Relaxed structures: Cd5Zn3S4Se4

In Cd5Zn3S4Se4, every Cd atom was replaced by Mg or Hg. Each began in the structure of Cd5Zn3S4Se4, and the atoms and the lattice relaxed within its symmetry.

Mg5Zn3S4Se4 (Cm), relaxed in PBEsol (VASP):
{"group": "Cm", "cell": {"a": 26.392, "b": 4.007, "c": 6.957, "beta": 95.14}, "sites": [["Mg", "2a", 0.0011, 0, 0.0104], ["Mg", "2a", 0.0071, 0.5, 0.4906], ["Mg", "2a", 0.247, 0, 0.7506], ["Mg", "2a", 0.3745, 0.5, 0.6113], ["Mg", "2a", 0.3754, 0, 0.138], ["S", "2a", 0.0945, 0, 0.0349], ["S", "2a", 0.1, 0.5, 0.5317], ["S", "2a", 0.3399, 0.5, 0.2762], ["S", "2a", 0.469, 0, 0.1594], ["Se", "2a", 0.2131, 0.5, 0.9169], ["Se", "2a", 0.2177, 0, 0.394], ["Se", "2a", 0.3432, 0, 0.7844], ["Se", "2a", 0.4714, 0.5, 0.6532], ["Zn", "2a", 0.1206, 0.5, 0.8791], ["Zn", "2a", 0.1247, 0, 0.3707], ["Zn", "2a", 0.2508, 0.5, 0.2485]]}

Hg5Zn3S4Se4 (Cm), relaxed in PBEsol (VASP):
{"group": "Cm", "cell": {"a": 27.175, "b": 4.095, "c": 7.119, "beta": 95.13}, "sites": [["Hg", "2a", 0.0023, 0, 0.0093], ["Hg", "2a", 0.0127, 0.5, 0.4984], ["Hg", "2a", 0.2445, 0, 0.7448], ["Hg", "2a", 0.3736, 0.5, 0.6055], ["Hg", "2a", 0.376, 0, 0.1414], ["S", "2a", 0.0972, 0, 0.0353], ["S", "2a", 0.1053, 0.5, 0.5338], ["S", "2a", 0.3345, 0.5, 0.2714], ["S", "2a", 0.4688, 0, 0.1658], ["Se", "2a", 0.211, 0.5, 0.9254], ["Se", "2a", 0.2164, 0, 0.3835], ["Se", "2a", 0.3412, 0, 0.7848], ["Se", "2a", 0.4707, 0.5, 0.6512], ["Zn", "2a", 0.1213, 0.5, 0.8821], ["Zn", "2a", 0.1257, 0, 0.3684], ["Zn", "2a", 0.2488, 0.5, 0.2488]]}

Mg5Zn3S4Se4 (Cm), held on the lattice of Cd5Zn3S4Se4, relaxed in r2SCAN (VASP):
{"group": "Cm", "cell": {"a": 27.181, "b": 4.104, "c": 7.136, "beta": 95.12}, "sites": [["Mg", "2a", 0.1247, 0.5, 0.8648], ["Mg", "2a", 0.1256, 0, 0.388], ["Mg", "2a", 0.2526, 0.5, 0.2493], ["Mg", "2a", 0.4941, 0, 0.5094], ["Mg", "2a", 0.4987, 0.5, 0.9905], ["S", "2a", 0.0309, 0.5, 0.8414], ["S", "2a", 0.1595, 0, 0.723], ["S", "2a", 0.4015, 0, 0.4683], ["S", "2a", 0.4057, 0.5, 0.9644], ["Se", "2a", 0.029, 0, 0.3467], ["Se", "2a", 0.157, 0.5, 0.2174], ["Se", "2a", 0.2822, 0.5, 0.6045], ["Se", "2a", 0.286, 0, 0.0842], ["Zn", "2a", 0.2491, 0, 0.7515], ["Zn", "2a", 0.375, 0.5, 0.6273], ["Zn", "2a", 0.3782, 0, 0.1193]]}

Mg5Zn3S4Se4 (Cm), held on the lattice of Cd5Zn3S4Se4, relaxed in PBEsol (VASP):
{"group": "Cm", "cell": {"a": 26.977, "b": 4.076, "c": 7.082, "beta": 95.11}, "sites": [["Mg", "2a", 0.1247, 0.5, 0.8629], ["Mg", "2a", 0.1256, 0, 0.3884], ["Mg", "2a", 0.2529, 0.5, 0.2495], ["Mg", "2a", 0.4933, 0, 0.509], ["Mg", "2a", 0.4986, 0.5, 0.9894], ["S", "2a", 0.031, 0.5, 0.8405], ["S", "2a", 0.1603, 0, 0.7232], ["S", "2a", 0.4005, 0, 0.4687], ["S", "2a", 0.4053, 0.5, 0.9652], ["Se", "2a", 0.0289, 0, 0.3463], ["Se", "2a", 0.1571, 0.5, 0.2163], ["Se", "2a", 0.2824, 0.5, 0.6062], ["Se", "2a", 0.2866, 0, 0.083], ["Zn", "2a", 0.2493, 0, 0.7515], ["Zn", "2a", 0.375, 0.5, 0.6293], ["Zn", "2a", 0.3785, 0, 0.1207]]}
